Relaxed structures from a DFT study of interstitial P in WSe2 (P63/mmc)

They can include metastable forms and reference structures, such as a clean host or a free molecule. Learned potentials proposed many of the starting structures, and made any amorphous part.

A periodic cell (PSe36W18, charge -3), relaxed in HSE06:
55
Lattice="9.9001 0 0 4.95 8.5737 0 0 0 13.1509" pbc="T T T"
Se 4.947 6.699 1.736
Se 1.649 0.956 1.751
Se 4.955 0.987 1.775
Se 8.257 0.95 1.752
Se 3.33 3.812 1.782
Se 6.585 3.807 1.787
Se 9.904 3.8 1.758
Se 8.242 6.678 1.758
Se 11.556 6.677 1.763
W 9.9 1.895 3.426
W 11.553 4.745 3.403
W 8.244 4.753 3.405
W 6.582 7.625 3.421
W 9.887 7.644 3.398
W 13.207 7.622 3.422
W 3.3 1.911 3.463
W 6.591 1.917 3.472
W 4.958 4.756 3.478
Se 8.262 6.669 5.042
Se 11.529 6.664 5.04
Se 1.646 0.95 5.08
Se 4.948 0.952 5.088
Se 8.259 0.952 5.077
Se 3.293 3.821 5.086
Se 6.623 3.823 5.092
Se 9.905 3.823 5.053
Se 4.951 6.683 5.081
Se 3.32 1.909 8.104
Se 6.588 1.904 8.102
Se 9.898 1.891 8.066
Se 4.945 4.75 8.091
Se 8.228 4.751 8.053
Se 11.557 4.753 8.057
Se 6.59 7.62 8.067
Se 9.901 7.621 8.056
Se 13.204 7.623 8.061
W 1.645 0.949 9.722
W 4.963 0.928 9.745
W 8.265 0.945 9.723
W 3.296 3.829 9.741
W 6.606 3.82 9.74
W 9.893 3.82 9.669
W 4.948 6.679 9.719
W 8.258 6.658 9.673
W 11.552 6.664 9.68
Se 3.294 1.896 11.38
Se 6.607 1.895 11.386
Se 9.902 1.883 11.398
Se 4.945 4.774 11.386
Se 8.263 4.769 11.359
Se 11.522 4.764 11.364
Se 6.591 7.623 11.392
Se 9.896 7.586 11.369
Se 13.204 7.62 11.399
P 4.947 8.569 13.149

A periodic cell (PSe36W18, charge -2, net moment 1 μB), relaxed in HSE06:
55
Lattice="9.9001 0 0 4.95 8.5737 0 0 0 13.1509" pbc="T T T"
Se 8.263 0.951 1.748
Se 4.949 6.695 1.743
Se 8.241 6.676 1.75
Se 1.676 0.975 1.773
Se 4.95 0.981 1.772
Se 3.32 3.806 1.772
Se 6.583 3.802 1.769
Se 9.9 3.801 1.752
Se 11.547 6.671 1.753
W 9.909 1.898 3.421
W 11.547 4.747 3.398
W 4.952 4.754 3.45
W 8.238 4.754 3.393
W 6.597 7.636 3.415
W 9.884 7.632 3.397
W 13.196 7.623 3.405
W 3.311 1.919 3.468
W 6.593 1.913 3.453
Se 9.897 3.823 5.047
Se 8.256 6.664 5.04
Se 11.531 6.663 5.037
Se 4.959 0.942 5.083
Se 1.653 0.955 5.082
Se 8.259 0.951 5.063
Se 3.292 3.834 5.082
Se 6.608 3.818 5.074
Se 4.951 6.683 5.058
Se 3.319 1.911 8.107
Se 6.593 1.91 8.104
Se 9.899 1.89 8.086
Se 11.558 4.74 8.062
Se 4.953 4.75 8.097
Se 8.242 4.756 8.071
Se 6.59 7.623 8.081
Se 9.891 7.631 8.061
Se 13.197 7.619 8.062
W 4.966 0.941 9.748
W 8.252 0.937 9.73
W 1.653 0.95 9.739
W 3.302 3.827 9.746
W 9.898 3.82 9.695
W 4.94 6.676 9.723
W 8.257 6.66 9.692
W 11.539 6.655 9.676
W 6.612 3.819 9.751
Se 3.303 1.902 11.392
Se 6.608 1.898 11.395
Se 9.9 1.88 11.399
Se 4.949 4.773 11.392
Se 8.267 4.772 11.376
Se 11.53 4.768 11.372
Se 6.587 7.622 11.396
Se 9.9 7.592 11.372
Se 13.174 7.599 11.373
P 4.948 8.572 13.149

A periodic cell (PSe36W18, charge +1, net moment 2 μB), relaxed in HSE06:
55
Lattice="9.9001 0 0 4.95 8.5737 0 0 0 13.1509" pbc="T T T"
Se 1.654 0.945 1.518
Se 4.948 0.933 1.518
Se 8.243 0.94 1.519
Se 3.318 3.811 1.51
Se 6.591 3.811 1.509
Se 9.902 3.806 1.519
Se 4.954 6.646 1.508
Se 8.254 6.665 1.514
Se 11.541 6.663 1.514
W 3.31 1.91 3.155
W 6.574 1.911 3.153
W 9.893 1.889 3.161
W 4.948 4.75 3.178
W 8.227 4.763 3.153
W 11.567 4.758 3.151
W 6.592 7.588 3.154
W 9.893 7.603 3.179
W 13.202 7.578 3.152
Se 1.698 0.918 4.759
Se 8.197 0.909 4.753
Se 4.948 0.95 4.817
Se 3.304 3.807 4.827
Se 6.602 3.807 4.828
Se 9.902 3.865 4.758
Se 4.953 6.657 4.828
Se 8.242 6.656 4.822
Se 11.558 6.653 4.819
Se 9.865 1.899 6.789
Se 3.275 1.895 8.365
Se 6.617 1.894 8.366
Se 4.949 4.768 8.363
Se 8.262 4.755 8.362
Se 11.532 4.753 8.364
Se 6.601 7.646 8.363
Se 9.892 7.619 8.364
Se 13.198 7.647 8.368
P 9.911 1.907 8.87
W 4.953 0.971 10.01
W 3.292 3.807 10.006
W 6.614 3.808 10.005
W 4.957 6.696 10.007
W 8.233 6.662 10.013
W 11.563 6.667 10.01
W 1.743 0.907 10.102
W 8.178 0.913 10.096
W 9.909 3.919 10.096
Se 4.951 4.769 11.631
Se 9.895 7.621 11.643
Se 3.344 1.931 11.7
Se 6.559 1.925 11.694
Se 9.902 1.911 11.699
Se 8.206 4.785 11.697
Se 11.594 4.79 11.698
Se 6.602 7.572 11.703
Se 13.193 7.578 11.695

A periodic cell (PSe36W18, charge +1), relaxed in DD-RSH-CAM:
55
Lattice="9.9001 0 0 4.95 8.5737 0 0 0 13.1509" pbc="T T T"
Se 1.655 0.946 1.539
Se 8.246 0.942 1.54
Se 3.326 3.792 1.53
Se 6.578 3.789 1.529
Se 9.9 3.817 1.517
Se 8.246 6.691 1.525
Se 11.557 6.686 1.526
Se 4.948 0.94 1.563
Se 4.952 6.654 1.559
W 8.204 4.784 3.143
W 11.585 4.779 3.144
W 3.288 1.895 3.203
W 6.598 1.892 3.202
W 9.894 1.89 3.173
W 4.948 4.74 3.202
W 6.599 7.615 3.198
W 9.896 7.598 3.2
W 13.194 7.61 3.198
Se 9.898 3.891 4.686
Se 1.643 0.949 4.848
Se 8.257 0.945 4.845
Se 3.294 3.809 4.848
Se 6.612 3.805 4.848
Se 8.242 6.66 4.846
Se 11.56 6.656 4.847
Se 4.95 0.94 4.853
Se 4.954 6.658 4.852
Se 9.902 2.757 7.145
Se 3.28 1.866 8.338
Se 6.604 1.858 8.341
Se 4.952 4.759 8.331
Se 8.156 4.835 8.296
Se 11.637 4.839 8.304
Se 6.597 7.6 8.325
Se 9.895 7.615 8.345
Se 13.198 7.615 8.337
P 9.912 1.543 8.834
W 9.904 3.793 9.834
W 4.942 0.961 10
W 3.304 3.787 9.965
W 6.611 3.778 9.965
W 4.955 6.678 10.002
W 8.221 6.662 9.991
W 11.574 6.667 9.996
W 1.784 0.826 10.097
W 8.13 0.851 10.097
Se 9.905 1.884 11.623
Se 4.955 4.736 11.612
Se 8.286 4.707 11.576
Se 11.51 4.708 11.576
Se 9.892 7.595 11.635
Se 3.339 1.93 11.694
Se 6.544 1.921 11.694
Se 6.607 7.518 11.722
Se 13.19 7.537 11.713

A periodic cell (PSe36W18, net moment 1 μB), relaxed in DD-RSH-CAM:
55
Lattice="9.9001 0 0 4.95 8.5737 0 0 0 13.1509" pbc="T T T"
Se 1.661 0.941 1.504
Se 4.954 0.93 1.495
Se 8.244 0.939 1.508
Se 3.312 3.82 1.505
Se 6.586 3.814 1.506
Se 9.903 3.805 1.503
Se 4.943 6.651 1.503
Se 8.265 6.662 1.496
Se 11.541 6.659 1.515
W 3.327 1.909 3.136
W 6.574 1.9 3.141
W 9.893 1.892 3.149
W 8.239 4.765 3.14
W 6.602 7.574 3.137
W 4.944 4.757 3.172
W 11.552 4.751 3.155
W 9.891 7.609 3.171
W 13.194 7.59 3.154
Se 1.718 0.91 4.72
Se 8.198 0.931 4.761
Se 4.953 0.951 4.817
Se 3.303 3.801 4.823
Se 6.604 3.803 4.815
Se 9.886 3.845 4.767
Se 4.954 6.665 4.824
Se 8.248 6.651 4.818
Se 11.552 6.654 4.821
Se 10.056 1.726 6.808
Se 3.273 1.9 8.37
Se 6.622 1.897 8.369
Se 11.516 4.75 8.37
Se 4.944 4.779 8.364
Se 8.264 4.756 8.367
Se 9.884 7.625 8.373
Se 6.595 7.651 8.371
Se 13.189 7.66 8.374
P 9.869 1.942 8.87
W 4.95 0.985 10.016
W 3.29 3.817 10.009
W 6.612 3.813 10.01
W 4.946 6.704 10.014
W 8.222 6.661 10.021
W 11.563 6.666 10.016
W 1.718 0.922 10.105
W 8.175 0.916 10.115
W 9.896 3.924 10.115
Se 4.947 4.774 11.637
Se 9.89 7.626 11.644
Se 3.335 1.937 11.701
Se 6.549 1.934 11.705
Se 9.892 1.918 11.718
Se 8.19 4.794 11.71
Se 11.596 4.793 11.707
Se 6.592 7.583 11.707
Se 13.187 7.576 11.709

A periodic cell (PSe36W18, charge -1), relaxed in DD-RSH-CAM:
55
Lattice="9.9001 0 0 4.95 8.5737 0 0 0 13.1509" pbc="T T T"
Se 1.657 0.942 1.487
Se 4.949 0.932 1.485
Se 8.243 0.94 1.487
Se 3.315 3.813 1.495
Se 6.589 3.811 1.494
Se 9.902 3.808 1.487
Se 4.95 6.649 1.494
Se 8.262 6.665 1.483
Se 11.537 6.664 1.487
W 3.313 1.896 3.126
W 6.576 1.894 3.126
W 9.894 1.89 3.134
W 8.239 4.768 3.125
W 11.553 4.763 3.127
W 6.608 7.589 3.124
W 13.185 7.59 3.127
W 4.948 4.752 3.156
W 9.892 7.607 3.153
Se 1.701 0.913 4.732
Se 8.204 0.916 4.737
Se 9.899 3.86 4.738
Se 4.95 0.948 4.804
Se 3.297 3.8 4.802
Se 6.609 3.797 4.801
Se 4.951 6.669 4.8
Se 8.246 6.657 4.803
Se 11.552 6.658 4.804
Se 9.923 1.907 6.819
Se 3.252 1.888 8.389
Se 6.639 1.883 8.387
Se 8.28 4.739 8.388
Se 11.511 4.737 8.389
Se 4.951 4.769 8.375
Se 9.887 7.616 8.39
Se 6.591 7.668 8.388
Se 13.199 7.67 8.387
P 9.907 1.913 8.874
W 4.951 0.983 10.027
W 3.296 3.811 10.02
W 6.617 3.803 10.023
W 4.949 6.698 10.024
W 8.216 6.655 10.032
W 11.576 6.661 10.027
W 1.723 0.915 10.148
W 8.19 0.922 10.14
W 9.899 3.9 10.144
Se 4.951 4.767 11.645
Se 9.893 7.617 11.646
Se 3.35 1.941 11.72
Se 6.548 1.93 11.719
Se 8.191 4.788 11.722
Se 11.605 4.79 11.717
Se 6.593 7.563 11.725
Se 13.194 7.569 11.719
Se 9.899 1.909 11.75

A periodic cell (PSe36W18, charge -3), relaxed in DD-RSH-CAM:
55
Lattice="9.9001 0 0 4.95 8.5737 0 0 0 13.1509" pbc="T T T"
Se 1.649 0.956 1.748
Se 8.257 0.95 1.749
Se 4.947 6.699 1.733
Se 4.955 0.988 1.767
Se 3.33 3.812 1.774
Se 6.586 3.807 1.78
Se 9.905 3.8 1.752
Se 8.242 6.678 1.752
Se 11.556 6.678 1.758
W 9.899 1.896 3.425
W 11.554 4.745 3.4
W 8.244 4.753 3.402
W 6.583 7.624 3.421
W 9.887 7.645 3.395
W 13.206 7.622 3.422
W 3.3 1.911 3.46
W 6.591 1.917 3.469
W 4.958 4.756 3.475
Se 8.263 6.669 5.044
Se 11.529 6.664 5.042
Se 1.646 0.95 5.082
Se 4.948 0.953 5.089
Se 8.259 0.953 5.079
Se 3.293 3.821 5.087
Se 6.622 3.823 5.093
Se 9.905 3.825 5.055
Se 4.952 6.682 5.083
Se 3.32 1.909 8.102
Se 6.586 1.904 8.101
Se 9.897 1.891 8.063
Se 4.945 4.749 8.089
Se 8.228 4.752 8.052
Se 11.556 4.753 8.057
Se 6.59 7.62 8.065
Se 9.901 7.619 8.055
Se 13.203 7.623 8.06
W 1.645 0.95 9.722
W 4.963 0.928 9.748
W 8.264 0.946 9.723
W 3.296 3.829 9.744
W 6.607 3.82 9.743
W 9.893 3.82 9.672
W 4.948 6.678 9.719
W 8.257 6.658 9.676
W 11.552 6.663 9.684
Se 3.293 1.895 11.386
Se 6.607 1.895 11.392
Se 9.902 1.883 11.401
Se 4.945 4.773 11.392
Se 8.263 4.769 11.366
Se 11.521 4.764 11.371
Se 6.592 7.623 11.396
Se 9.896 7.585 11.377
Se 13.203 7.62 11.402
P 4.947 8.569 13.149

A periodic cell (PSe36W18, charge -2, net moment 1 μB), relaxed in DD-RSH-CAM:
55
Lattice="9.9001 0 0 4.95 8.5737 0 0 0 13.1509" pbc="T T T"
Se 8.263 0.952 1.743
Se 9.901 3.801 1.746
Se 4.95 6.695 1.738
Se 8.242 6.676 1.743
Se 11.547 6.672 1.746
Se 1.675 0.975 1.768
Se 4.95 0.982 1.765
Se 3.32 3.807 1.765
Se 6.583 3.802 1.762
W 6.592 1.913 3.45
W 9.909 1.899 3.42
W 11.548 4.747 3.395
W 4.952 4.754 3.447
W 8.238 4.754 3.39
W 6.598 7.635 3.413
W 9.884 7.632 3.393
W 13.196 7.623 3.404
W 3.311 1.919 3.465
Se 9.897 3.824 5.049
Se 8.257 6.664 5.042
Se 11.53 6.662 5.038
Se 4.958 0.943 5.084
Se 1.653 0.955 5.083
Se 8.259 0.952 5.065
Se 3.292 3.833 5.083
Se 6.608 3.818 5.074
Se 4.951 6.683 5.06
Se 3.319 1.911 8.106
Se 6.592 1.91 8.103
Se 9.898 1.891 8.085
Se 4.952 4.749 8.096
Se 11.557 4.74 8.061
Se 8.241 4.756 8.07
Se 6.59 7.622 8.079
Se 9.891 7.63 8.06
Se 13.196 7.619 8.06
W 8.252 0.938 9.731
W 1.653 0.95 9.74
W 3.302 3.827 9.749
W 9.898 3.82 9.697
W 4.94 6.675 9.724
W 8.257 6.66 9.695
W 11.539 6.655 9.679
W 4.966 0.941 9.751
W 6.612 3.82 9.754
Se 3.302 1.901 11.398
Se 6.608 1.898 11.401
Se 9.9 1.88 11.404
Se 4.949 4.773 11.399
Se 8.266 4.772 11.383
Se 11.53 4.768 11.38
Se 6.587 7.621 11.401
Se 9.9 7.592 11.38
Se 13.175 7.599 11.377
P 4.948 8.572 13.149

A periodic cell (PSe36W18, charge +1, net moment 2 μB), relaxed in DD-RSH-CAM:
55
Lattice="9.9001 0 0 4.95 8.5737 0 0 0 13.1509" pbc="T T T"
Se 1.655 0.945 1.516
Se 4.948 0.932 1.516
Se 8.243 0.94 1.517
Se 3.318 3.811 1.508
Se 6.591 3.811 1.507
Se 9.902 3.806 1.517
Se 4.954 6.646 1.506
Se 8.255 6.665 1.512
Se 11.541 6.663 1.513
W 3.311 1.91 3.157
W 6.573 1.911 3.155
W 9.893 1.889 3.162
W 4.948 4.75 3.18
W 8.227 4.763 3.154
W 11.567 4.759 3.153
W 6.592 7.587 3.156
W 9.893 7.602 3.182
W 13.203 7.578 3.154
Se 1.699 0.917 4.762
Se 8.196 0.909 4.757
Se 4.949 0.951 4.823
Se 3.305 3.808 4.834
Se 6.602 3.808 4.835
Se 9.902 3.866 4.762
Se 4.954 6.657 4.834
Se 8.242 6.656 4.829
Se 11.558 6.654 4.825
Se 9.868 1.899 6.787
Se 3.274 1.894 8.359
Se 6.618 1.893 8.36
Se 4.949 4.767 8.357
Se 8.263 4.755 8.355
Se 11.53 4.752 8.358
Se 6.601 7.646 8.356
Se 9.892 7.619 8.357
Se 13.197 7.648 8.362
P 9.911 1.908 8.871
W 4.953 0.971 10.007
W 3.291 3.807 10.003
W 6.615 3.807 10.002
W 4.957 6.697 10.004
W 8.233 6.661 10.01
W 11.562 6.667 10.008
W 1.743 0.906 10.101
W 8.177 0.914 10.096
W 9.908 3.92 10.096
Se 4.95 4.769 11.631
Se 9.895 7.621 11.644
Se 3.345 1.931 11.702
Se 6.557 1.925 11.697
Se 9.902 1.911 11.701
Se 8.205 4.786 11.7
Se 11.594 4.791 11.7
Se 6.602 7.57 11.705
Se 13.193 7.577 11.697
